Relaxed structures: Sb2AsS2

One point defect at a time was put into a sheet of Sb2AsS2: Sb vacancy (3-fold site); S-on-Sb antisite (3-fold site); As vacancy. The perfect cell has 30 atoms. Its lattice was held, and the atoms relaxed.

A sheet of Sb2AsS2, relaxed in r2SCAN:
30
Lattice="2.0304 -11.6037 0 10.5964 7.8336 0 0 0 15.9876" pbc="T T F"
Sb 5.213 -7.06 6.606
Sb 4.536 -3.193 6.606
Sb 3.859 0.675 6.606
S 2.552 -9.519 6.776
S 1.875 -5.651 6.776
As 6.675 -4.812 6.794
Sb 11.525 -3.963 6.817
S 1.198 -1.783 6.776
As 5.998 -0.944 6.794
Sb 10.848 -0.095 6.817
As 5.321 2.924 6.794
Sb 10.171 3.773 6.817
S 9.337 -2.352 7.066
S 8.66 1.515 7.066
S 7.984 5.383 7.066
S 4.397 -7.203 8.921
S 3.72 -3.335 8.921
S 3.043 0.532 8.921
Sb 2.886 -9.461 9.17
Sb 2.209 -5.593 9.17
As 7.059 -4.744 9.194
S 11.859 -3.904 9.211
Sb 1.532 -1.725 9.17
As 6.382 -0.876 9.194
S 11.182 -0.037 9.211
As 5.706 2.992 9.194
S 10.505 3.831 9.211
Sb 8.521 -2.495 9.382
Sb 7.844 1.373 9.382
Sb 7.168 5.24 9.382

A sheet of Sb2AsS2, relaxed in PBEsol:
30
Lattice="2.0242 -11.5681 0 10.12 7.7319 0 0 0 15.9876" pbc="T T F"
Sb 5.018 -7.07 6.617
Sb 4.343 -3.214 6.617
Sb 3.668 0.642 6.617
S 2.584 -9.483 6.787
S 1.909 -5.627 6.787
As 6.498 -4.824 6.788
Sb 11.079 -4.022 6.794
S 1.235 -1.771 6.787
As 5.823 -0.968 6.788
Sb 10.405 -0.166 6.794
As 5.149 2.888 6.788
Sb 9.73 3.69 6.794
S 8.901 -2.417 7.009
S 8.226 1.439 7.009
S 7.551 5.295 7.009
S 4.344 -7.188 8.978
S 3.669 -3.332 8.978
S 2.994 0.524 8.978
Sb 2.84 -9.438 9.193
Sb 2.165 -5.582 9.193
As 6.746 -4.781 9.199
S 11.335 -3.978 9.2
Sb 1.491 -1.726 9.193
As 6.072 -0.925 9.199
S 10.66 -0.122 9.2
As 5.397 2.931 9.199
S 9.986 3.734 9.2
Sb 8.227 -2.535 9.37
Sb 7.552 1.321 9.37
Sb 6.877 5.177 9.37

A neutral Sb vacancy (3-fold site) in a sheet of Sb2AsS2, 30-atom cell, relaxed in r2SCAN:
29
Lattice="2.0304 -11.6037 0 10.5964 7.8336 0 0 0 15.9876" pbc="T T F"
Sb 3.742 0.655 6.619
Sb 5.121 -7.064 6.748
Sb 4.448 -3.22 6.748
As 5.938 -0.901 6.744
As 5.279 2.864 6.744
S 2.677 -9.557 6.81
S 2.174 -5.599 6.809
As 6.615 -4.822 6.815
Sb 11.858 -3.904 6.781
S 1.303 -1.706 6.81
Sb 10.634 -0.005 6.809
Sb 10 3.616 6.809
S 9.292 -2.19 6.933
S 7.997 5.215 6.933
S 8.694 1.521 7.146
S 3.078 0.539 8.993
S 4.474 -7.292 9.09
S 3.763 -3.225 9.09
As 6.254 -0.811 9.066
As 5.607 2.887 9.066
Sb 2.911 -9.454 9.224
Sb 2.123 -5.608 9.198
As 7.142 -4.73 9.168
S 11.81 -3.913 9.175
Sb 8.467 -2.333 9.232
Sb 1.558 -1.723 9.224
S 11.22 0 9.196
S 10.553 3.81 9.196
Sb 7.172 5.069 9.232

A neutral Sb vacancy (3-fold site) in a sheet of Sb2AsS2, 30-atom cell, relaxed in PBEsol:
29
Lattice="2.0242 -11.5681 0 10.12 7.7319 0 0 0 15.9876" pbc="T T F"
Sb 3.543 0.62 6.581
Sb 4.979 -7.082 6.737
Sb 4.302 -3.216 6.737
As 5.778 -0.905 6.694
As 5.127 2.813 6.694
S 2.656 -9.516 6.819
S 2.093 -5.595 6.826
As 6.476 -4.828 6.806
Sb 11.229 -3.996 6.805
S 1.291 -1.716 6.819
Sb 10.275 -0.066 6.809
Sb 9.642 3.551 6.809
S 8.884 -2.313 6.919
S 7.571 5.192 6.919
S 8.293 1.451 7.1
As 5.965 -0.757 9.039
S 3.032 0.531 8.989
As 5.354 2.737 9.039
S 4.417 -7.247 9.115
S 3.718 -3.252 9.115
Sb 2.837 -9.439 9.23
Sb 2.139 -5.587 9.233
As 6.799 -4.771 9.189
S 11.279 -3.988 9.209
Sb 1.488 -1.726 9.23
S 10.718 -0.101 9.222
S 10.047 3.734 9.222
Sb 8.147 -2.371 9.251
Sb 6.858 4.996 9.251

A neutral S-on-Sb antisite (3-fold site) in a sheet of Sb2AsS2, 30-atom cell, relaxed in r2SCAN:
30
Lattice="2.0304 -11.6037 0 10.5964 7.8336 0 0 0 15.9876" pbc="T T F"
S 8.803 1.54 6.544
Sb 10.727 -0.011 6.619
Sb 10.086 3.653 6.619
Sb 5.265 -7.073 6.744
S 1.953 -5.638 6.706
Sb 4.581 -3.164 6.744
S 2.727 -9.61 6.8
Sb 11.792 -3.916 6.806
S 1.332 -1.639 6.8
Sb 3.794 0.664 6.772
As 6.713 -4.805 6.895
S 9.275 -2.221 6.945
As 5.998 -0.878 6.902
As 5.344 2.862 6.902
S 7.969 5.238 6.945
S 4.413 -7.267 9.034
S 3.714 -3.27 9.034
Sb 1.963 -5.636 9.11
S 11.105 0.007 9.063
S 3.066 0.536 9.137
S 10.448 3.764 9.063
Sb 2.916 -9.417 9.195
S 11.764 -3.921 9.199
Sb 1.576 -1.756 9.195
As 7.24 -4.713 9.257
Sb 8.642 -2.355 9.283
As 6.306 -0.787 9.309
As 5.664 2.881 9.309
Sb 7.329 5.149 9.283
S 7.26 1.27 9.599

A neutral S-on-Sb antisite (3-fold site) in a sheet of Sb2AsS2, 30-atom cell, relaxed in PBEsol:
30
Lattice="2.0242 -11.5681 0 10.12 7.7319 0 0 0 15.9876" pbc="T T F"
Sb 3.617 0.633 6.534
Sb 5.006 -7.059 6.675
Sb 4.335 -3.229 6.675
As 5.799 -0.96 6.674
As 5.129 2.872 6.674
S 2.541 -9.44 6.79
As 6.505 -4.823 6.823
Sb 11.064 -4.025 6.799
S 1.209 -1.826 6.79
S 1.999 -5.611 6.862
Sb 10.483 -0.152 6.859
Sb 9.809 3.703 6.859
S 8.926 -2.384 6.978
S 7.586 5.273 6.978
S 8.137 1.424 7.121
S 2.968 0.519 8.923
S 7.261 1.271 9.001
S 4.404 -7.242 9.069
S 3.707 -3.26 9.069
As 6.054 -0.861 9.079
As 5.402 2.865 9.079
Sb 2.839 -9.44 9.24
As 6.787 -4.774 9.236
S 11.316 -3.981 9.224
Sb 1.489 -1.725 9.24
Sb 2.187 -5.578 9.299
Sb 8.245 -2.474 9.343
S 10.708 -0.078 9.289
S 10.046 3.71 9.289
Sb 6.915 5.127 9.343

A neutral As vacancy in a sheet of Sb2AsS2, 30-atom cell, relaxed in r2SCAN:
29
Lattice="2.0304 -11.6037 0 10.5964 7.8336 0 0 0 15.9876" pbc="T T F"
Sb 4.376 -3.221 6.629
Sb 10.227 3.783 6.722
S 1.971 -5.683 6.806
As 6.558 -4.805 6.762
Sb 11.602 -3.929 6.782
S 1.278 -1.721 6.806
As 5.89 -0.989 6.762
Sb 10.932 -0.101 6.782
S 8.73 1.515 6.828
S 8.049 5.407 6.828
S 2.617 -9.508 6.875
Sb 5.354 -7.188 6.875
Sb 3.948 0.843 6.875
S 9.378 -2.345 6.975
As 5.661 2.984 7.301
S 3.687 -3.341 8.978
Sb 7.554 1.515 8.984
Sb 6.943 5.008 8.984
S 4.363 -7.219 9.135
As 7.096 -4.708 9.119
As 6.429 -0.898 9.119
S 3.006 0.536 9.135
S 10.451 3.822 9.126
Sb 2.147 -5.596 9.217
S 11.8 -3.956 9.193
Sb 1.473 -1.743 9.217
S 11.109 -0.008 9.193
Sb 2.86 -9.465 9.282
Sb 8.616 -2.479 9.298

A neutral As vacancy in a sheet of Sb2AsS2, 30-atom cell, relaxed in PBEsol:
29
Lattice="2.0242 -11.5681 0 10.12 7.7319 0 0 0 15.9876" pbc="T T F"
Sb 11.137 -3.993 6.747
Sb 4.207 -3.238 6.65
Sb 10.468 -0.174 6.747
S 8.308 1.447 6.74
Sb 9.825 3.706 6.675
S 7.631 5.316 6.74
S 2.021 -5.671 6.812
As 6.386 -4.835 6.77
S 1.325 -1.691 6.812
As 5.715 -0.996 6.77
S 2.637 -9.474 6.895
Sb 5.139 -7.205 6.9
S 8.923 -2.413 6.919
Sb 3.736 0.81 6.9
As 5.455 2.941 7.318
S 3.638 -3.338 9.035
Sb 7.313 1.473 8.981
Sb 6.704 4.954 8.981
As 6.807 -4.757 9.144
As 6.137 -0.927 9.144
S 9.93 3.725 9.083
S 4.273 -7.208 9.211
Sb 2.104 -5.586 9.234
S 11.247 -4.053 9.167
Sb 1.431 -1.744 9.234
S 10.552 -0.081 9.167
S 2.921 0.519 9.211
Sb 2.762 -9.452 9.307
Sb 8.326 -2.517 9.293
